ZrVS3Se (Pm)

ZrVS3Se was derived from HfVS3Se (Pm; itself made from HfS2 by substitution) by replacing Hf by Zr.

The geometry is from r2SCAN+rVV10 (our DFT code, 500 eV cutoff) under symmetry constraints. Single-point runs followed with BEEF-vdW (VASP). Values from rVV10 (our DFT code) follow a separate relaxation.

Computing times, on virtual CPUs of a shared AMD EPYC server
Method | k-points | One run
r2SCAN+rVV10 (our DFT code) | 6×10×6 | 1.9 min on 2 CPUs
rVV10 (our DFT code) | 6×10×6 | 2.3 min on 1 CPU
BEEF-vdW (VASP) | 6×10×6 | not given
r2SCAN (our DFT code) | 6×10×6 | 1.7 min on 1 CPU
HSE06 (our DFT code) | 5×8×5 | 3 min on 4 CPUs
PBEsol+DMFT (w2dynamics) | 10×6×6 | not given
One run is the wall time to compute the 6-atom cell from scratch, at fixed geometry with those k-points, plus any analysis of its bands, orbitals and charges, which differs between methods. DMFT's k-points and times are for primitive cells, which can have fewer atoms, and one run covers its bands and all the iterations of its loop.

r2SCAN+rVV10 tends to overstate a metal's moments. The formation energy's elemental references include the S8 molecule. BEEF-vdW is a GGA with nonlocal correlation for dispersion forces, fitted with surface chemistry in mind. Bulk ZrVS3Se was computed with parallel spins. At its relaxed geometry under rVV10, the lower of two antiparallel starts ends about 40 meV per magnetic atom higher, and no other order was tried.

Formation energy (eV/atom): r2SCAN+rVV10 gives −1.351, rVV10 gives −1.180
Spin moment per atom (μB): r2SCAN+rVV10 gives 0.17, rVV10 gives 0.17, BEEF-vdW gives 0.17
Volume per atom (Å³): r2SCAN+rVV10 gives 20.97, rVV10 gives 21.21
Bulk modulus (GPa): r2SCAN+rVV10 gives 36, rVV10 gives 38

It has no band gap in r2SCAN+rVV10. Dynamical mean-field theory (PBEsol+DMFT in w2dynamics; U = 4.9 eV and J = 0.64 eV on V d; a static U of 3 eV on S p and 3 eV on Se p) describes the paramagnet at 600 K. Such results depend on U and J, and some true Mott insulators stay metals. The paramagnet is a Fermi liquid. It has a mass enhancement of 1.8 and unscreened d moments of up to 1.0 μB.

At 0 K, rVV10 finds no imaginary vibration at the zone centre.

data_ZrVS3Se
_symmetry_space_group_name_H-M 'Pm'
_symmetry_Int_Tables_number 6
_cell_length_a 5.886
_cell_length_b 3.515
_cell_length_c 6.08
_cell_angle_alpha 90
_cell_angle_beta 90.1
_cell_angle_gamma 90
loop_
_atom_site_label
_atom_site_fract_x
_atom_site_fract_y
_atom_site_fract_z
S1 0.257 0.5 0.1821
S2 0.2342 0 0.6459
S3 0.7671 0 0.3461
V1 0.9985 0.5 0.5017
Se1 0.7278 0.5 0.818
Zr1 0.0155 0 0.0062